Relaxed structures: Al2O3

Films of Al2O3 with (010) faces were cut to different thicknesses. Each has the bulk's composition, and bare surfaces. The in-plane lattice was held at the bulk's, and all atoms relaxed.

Al2O3 (P21/c), relaxed in HSE06:
{"group": "P2_1/c", "cell": {"a": 3.159, "b": 12.024, "c": 5.2, "beta": 105.58}, "sites": [["Al", "4e", 0.0801, 0.666, 0.6565], ["Al", "4e", 0.3188, 0.5669, 0.1769], ["O", "4e", 0.0965, 0.6943, 0.0038], ["O", "4e", 0.173, 0.5075, 0.8099], ["O", "4e", 0.482, 0.1264, 0.9949]]}

Al2O3 (P21/c), relaxed in PBEsol:
{"group": "P2_1/c", "cell": {"a": 3.172, "b": 12.032, "c": 5.221, "beta": 105.62}, "sites": [["Al", "4e", 0.0805, 0.6658, 0.6587], ["Al", "4e", 0.3195, 0.5666, 0.1786], ["O", "4e", 0.0924, 0.6943, 0.006], ["O", "4e", 0.173, 0.5084, 0.8096], ["O", "4e", 0.4819, 0.1262, 0.9936]]}

The (010) surface of Al2O3 (P21/c), 6.0 Å film, relaxed in HSE06:
10
Lattice="5.2001 0.0021 0 -0.8496 3.043 0 0 0 17.6763" pbc="T T F"
O 2.325 0.69 6.478
O -0.335 1.549 7.089
Al 0.868 0.244 7.158
Al 3.306 1.067 7.789
O 3.001 2.617 8.708
O 1.35 0.428 8.968
Al 1.045 1.978 9.887
Al 3.483 2.801 10.519
O 4.685 1.496 10.588
O 2.026 2.355 11.198

The (010) surface of Al2O3 (P21/c), 6.0 Å film, relaxed in PBEsol:
10
Lattice="5.2209 0.0001 0 -0.8542 3.0547 0 0 0 17.6763" pbc="T T F"
O 2.321 0.681 6.457
O -0.356 1.547 7.081
Al 0.855 0.239 7.153
Al 3.295 1.061 7.788
O 3.006 2.622 8.713
O 1.361 0.433 8.963
Al 1.071 1.994 9.889
Al 3.511 2.816 10.524
O 4.722 1.507 10.595
O 2.046 2.374 11.219

The (010) surface of Al2O3 (P21/c), 6.0 Å film, relaxed in r2SCAN:
10
Lattice="5.2066 0.0057 0 -0.8486 3.0406 0 0 0 17.6763" pbc="T T F"
O 2.336 0.693 6.474
O -0.329 1.55 7.082
Al 0.877 0.247 7.154
Al 3.318 1.071 7.785
O 3.01 2.619 8.709
O 1.348 0.427 8.968
Al 1.04 1.975 9.891
Al 3.481 2.799 10.522
O 4.687 1.497 10.594
O 2.022 2.354 11.203

The (010) surface of Al2O3 (P21/c), 12.0 Å film, relaxed in HSE06:
20
Lattice="5.2001 0.0021 0 -0.8496 3.043 0 0 0 23.6921" pbc="T T F"
O 2.334 0.603 6.437
Al 0.832 0.207 7.057
O -0.397 1.501 7.085
Al 3.246 0.98 7.828
O 1.369 0.439 8.835
O 2.864 2.5 8.79
Al 1.165 2.037 9.663
O 4.781 1.453 10.364
Al 3.669 2.793 10.834
O 1.89 2.714 11.167
O -0.71 2.713 12.525
Al 1.069 2.792 12.858
O 2.181 1.452 13.328
Al 3.765 2.038 14.029
O 3.969 0.44 14.857
O 0.264 2.499 14.903
Al 0.646 0.978 15.864
Al 3.432 0.208 16.635
O 2.203 1.502 16.607
O 4.934 0.604 17.255

The (010) surface of Al2O3 (P21/c), 12.0 Å film, relaxed in PBEsol:
20
Lattice="5.2209 0.0001 0 -0.8542 3.0547 0 0 0 23.6921" pbc="T T F"
O 2.356 0.596 6.429
Al 0.841 0.208 7.057
O -0.399 1.505 7.085
Al 3.26 0.98 7.84
O 1.381 0.442 8.836
O 2.885 2.509 8.814
Al 1.163 2.041 9.675
O 4.794 1.456 10.355
Al 3.669 2.8 10.818
O 1.884 2.738 11.178
O -0.727 2.738 12.514
Al 1.058 2.8 12.874
O 2.184 1.456 13.338
Al 3.773 2.041 14.017
O 3.992 0.442 14.856
O 0.275 2.509 14.878
Al 0.649 0.98 15.852
Al 3.451 0.208 16.635
O 2.212 1.505 16.607
O 4.967 0.596 17.263

The (010) surface of Al2O3 (P21/c), 12.0 Å film, relaxed in r2SCAN:
20
Lattice="5.2066 0.0057 0 -0.8486 3.0406 0 0 0 23.6921" pbc="T T F"
O 2.344 0.601 6.431
Al 0.838 0.208 7.051
O -0.395 1.5 7.079
Al 3.256 0.981 7.825
O 1.369 0.439 8.83
O 2.873 2.5 8.793
Al 1.164 2.035 9.664
O 4.787 1.455 10.362
Al 3.669 2.793 10.831
O 1.887 2.718 11.168
O -0.716 2.715 12.524
Al 1.066 2.79 12.861
O 2.183 1.453 13.33
Al 3.767 2.037 14.029
O 3.972 0.442 14.862
O 0.27 2.498 14.899
Al 0.652 0.979 15.867
Al 3.441 0.211 16.641
O 2.208 1.503 16.613
O 4.947 0.604 17.261

The (010) surface of Al2O3 (P21/c), 18.0 Å film, relaxed in HSE06:
30
Lattice="5.2001 0.0021 0 -0.8496 3.043 0 0 0 29.7079" pbc="T T F"
O 2.22 0.65 6.436
Al 0.721 0.249 7.058
O 4.693 1.546 7.084
Al 3.137 1.023 7.825
O 1.254 0.477 8.84
O 2.749 2.543 8.782
Al 1.056 2.075 9.66
O 4.667 1.498 10.366
Al 3.569 2.84 10.846
O 1.792 2.718 11.173
O 4.401 2.799 12.524
Al 0.998 2.799 12.862
O 2.173 1.468 13.33
Al 3.703 2.081 14.049
O 0.287 2.513 14.753
O 4.063 0.532 14.955
Al 0.648 0.964 15.659
O 2.177 1.577 16.378
Al 3.353 0.246 16.846
O -0.05 0.246 17.184
O 2.559 0.327 18.535
Al 0.781 0.205 18.862
O -0.316 1.547 19.342
Al 3.295 0.97 20.048
O 1.602 0.502 20.926
O 3.097 2.568 20.868
Al 1.214 2.022 21.883
O -0.343 1.5 22.623
Al 3.629 2.796 22.65
O 2.13 2.395 23.272

The (010) surface of Al2O3 (P21/c), 18.0 Å film, relaxed in PBEsol:
30
Lattice="5.2209 0.0001 0 -0.8542 3.0547 0 0 0 29.7079" pbc="T T F"
O 2.242 0.638 6.424
Al 0.73 0.244 7.054
O 4.712 1.543 7.079
Al 3.15 1.019 7.832
O 1.265 0.475 8.836
O 2.77 2.547 8.801
Al 1.056 2.075 9.666
O 4.683 1.498 10.358
Al 3.573 2.844 10.833
O 1.787 2.74 11.176
O 4.405 2.817 12.519
Al 0.99 2.808 12.865
O 2.174 1.472 13.334
Al 3.71 2.085 14.048
O 0.288 2.522 14.745
O 4.078 0.533 14.963
Al 0.657 0.969 15.66
O 2.193 1.583 16.374
Al 3.377 0.247 16.842
O -0.038 0.238 17.189
O 2.579 0.315 18.532
Al 0.794 0.211 18.875
O -0.316 1.556 19.35
Al 3.311 0.979 20.042
O 1.596 0.507 20.907
O 3.101 2.579 20.872
Al 1.217 2.036 21.876
O -0.346 1.512 22.629
Al 3.637 2.81 22.654
O 2.125 2.417 23.284

The (010) surface of Al2O3 (P21/c), 18.0 Å film, relaxed in r2SCAN:
30
Lattice="5.2066 0.0057 0 -0.8486 3.0406 0 0 0 29.7079" pbc="T T F"
O 2.231 0.648 6.425
Al 0.728 0.25 7.047
O 4.703 1.548 7.073
Al 3.147 1.025 7.816
O 1.255 0.477 8.83
O 2.759 2.543 8.779
Al 1.057 2.073 9.656
O 4.674 1.501 10.36
Al 3.572 2.841 10.839
O 1.792 2.722 11.168
O 4.405 2.807 12.52
Al 0.999 2.799 12.86
O 2.18 1.47 13.327
Al 3.709 2.083 14.045
O 0.292 2.512 14.749
O 4.067 0.535 14.959
Al 0.649 0.963 15.663
O 2.178 1.576 16.381
Al 3.359 0.247 16.848
O -0.047 0.239 17.188
O 2.566 0.325 18.54
Al 0.786 0.205 18.869
O -0.316 1.545 19.348
Al 3.301 0.973 20.052
O 1.599 0.503 20.929
O 3.103 2.569 20.878
Al 1.211 2.021 21.891
O -0.345 1.498 22.635
Al 3.63 2.796 22.661
O 2.127 2.398 23.283
